W2TaS4Te2 (P3m1)

W2TaS4Te2 was modelled from W2MoS4Te2 (P3m1) by replacing Mo by Ta.

Method
VASP relaxed the cell in rev-vdW-DF2, with PBE PAW potentials (S, Te, Ta_pv, W_sv), a 500 eV cutoff, Gaussian smearing of 0.1 eV. That geometry also served for the hybrid HSE06+D3(BJ) (VASP).

Computing times, on virtual CPUs of a shared Intel Xeon server
Method | k-points | One run
rev-vdW-DF2 (VASP) | 12×12×2 | not given
r2SCAN+D3(BJ) (GPAW) | 12×12×2 | 3.4 min on 6 CPUs
HSE06+D3(BJ) (VASP) | 12×12×2 | not given
One run is the wall time to compute the 9-atom cell from scratch, at fixed geometry with those k-points, plus any analysis of its bands, orbitals and charges, which differs between methods. HSE06+D3(BJ) (VASP) takes its exact exchange from every second k-point along each axis.

A machine-learned potential finds that this structure, once disturbed, distorts and gains at least 9 meV per atom. The formation energy's elemental references include the S8 molecule. HSE06+D3(BJ) tends to make a metal's bands too wide and its moments too large, so a GGA is often nearer to measurement. The density of states is a broadened average over interpolated bands, and can be 20% or more from the value at the Fermi level itself.

Structure
Trigonal, P3m1 (No. 156), with a = 3.254 Å, c = 20.492 Å
S 1a (0, 0, 0.2295), 1a (0, 0, 0.3808), 1b (1/3, 2/3, 0.0811), 1b (1/3, 2/3, 0.9300)
Ta 1a (0, 0, 0.6414)
Te 1b (1/3, 2/3, 0.5388), 1b (1/3, 2/3, 0.7438)
W 1a (0, 0, 0.0055), 1b (1/3, 2/3, 0.3051)

Properties
Method | Formation energy (eV/atom) | Volume per atom (Å³) | Density of states at E_F (states/eV per atom)
rev-vdW-DF2 | −0.647 | 20.88 | 0.33
HSE06+D3(BJ) | n/a | n/a | 0.24

It has no band gap in rev-vdW-DF2, and the states at the Fermi level are mainly Ta d and Te p. It has none in HSE06+D3(BJ) either.